Crystal record: LiNaSO4 (I-4)

LiNaSO4 was modelled from LiAgSO4 (I-4) by replacing Ag by Na.

Method
We optimised the atoms and lattice with plane-wave r2SCAN in our DFT code, keeping the symmetry. For comparison we relaxed it with the hybrid HSE06 (VASP) and PBEsol (our DFT code).

Computing times, on virtual CPUs of a shared AMD EPYC server
Method | k-points | One run
r2SCAN (our DFT code) | 7×7×7 | 34 s on 1 CPU
PBEsol (our DFT code) | 7×7×7 | 24 s on 1 CPU
r2SCAN+D3(BJ) (our DFT code) | 7×7×7 | 18 s on 1 CPU
TM (VASP) | 7×7×7 | not given
DD-RSH-CAM (our DFT code) | 4×4×4 | 40 s on 1 CPU
HSE06 (VASP) | 3×3×3 | not given
RPA@r2SCAN (VASP) | n/a | not given
One run is the wall time to compute the 7-atom cell from scratch, at fixed geometry with those k-points, plus any analysis of its bands, orbitals and charges, which differs between methods. One run of DD-RSH-CAM (our DFT code) leaves out the run for its permittivity. Semilocal runs correct the energies, forces and stresses of HSE06 (VASP) for a coarse k-mesh, and a single run's time leaves them out. The RPA's time for a cell covers about twenty starts of its program, on the primitive cell and several k-meshes, which count as one run.

The formation energy's elemental references include the S8 molecule. The HSE06 k-mesh is coarse, which can put its gap about 0.05 eV off.

Structure
{"space_group": "I-4 (No. 82)", "abc_angstrom": [5.073, 5.073, 7.317], "angles": [90, 90, 90], "sites": [["Li", "2a", 0, 0, 0], ["O", "8g", 0.3637, 0.198, 0.365], ["S", "2d", 0.5, 0, 0.25], ["Na", "2b", 0, 0, 0.5]]}

Na has 4 O at 2.32 Å; Li has 4 O at 1.95 Å; S has 4 O at 1.48 Å.

Stability
At 0 K, r2SCAN finds no imaginary vibration at the zone centre. The RPA's numerical error is about 5 meV per atom in a crystal with a clear gap and 15 in one without, or at times three times that, so it doesn't resolve smaller differences. In RPA@r2SCAN (VASP), at the r2SCAN geometry, this crystal's formation energy from the elements is −2.017 eV/atom.

Properties
Property | r2SCAN | HSE06 | PBEsol
Band gap (eV) | 6.31 | 7.45 | 5.56
Formation energy (eV/atom) | −1.992 | −1.996 | −1.925
Volume per atom (Å³) | 13.45 | 13.56 | 13.64
Mean static permittivity | 4.4 | n/a | 4.6
Bulk modulus (GPa) | n/a | n/a | 37
Harmonic-mean electron mass (m_e) | 0.601 | 0.613 | 0.608

In r2SCAN the gap is indirect; the valence edge is mainly O p; the conduction edge is mainly Na s, O s and Li s. The hybrid DD-RSH-CAM in our DFT code disagrees on the band gap, giving 11.19 eV. The cohesive energies that follow leave out zero-point motion and spin-orbit coupling. Auxiliary-field quantum Monte Carlo (AFQMC, in our DFT code with VASP) gives a cohesive energy of 4.39 ± 0.07 eV/atom at the r2SCAN geometry, while PBEsol gives 4.72, r2SCAN gives 4.37, Hartree-Fock gives 2.61 and the RPA on Hartree-Fock's orbitals gives 4.02.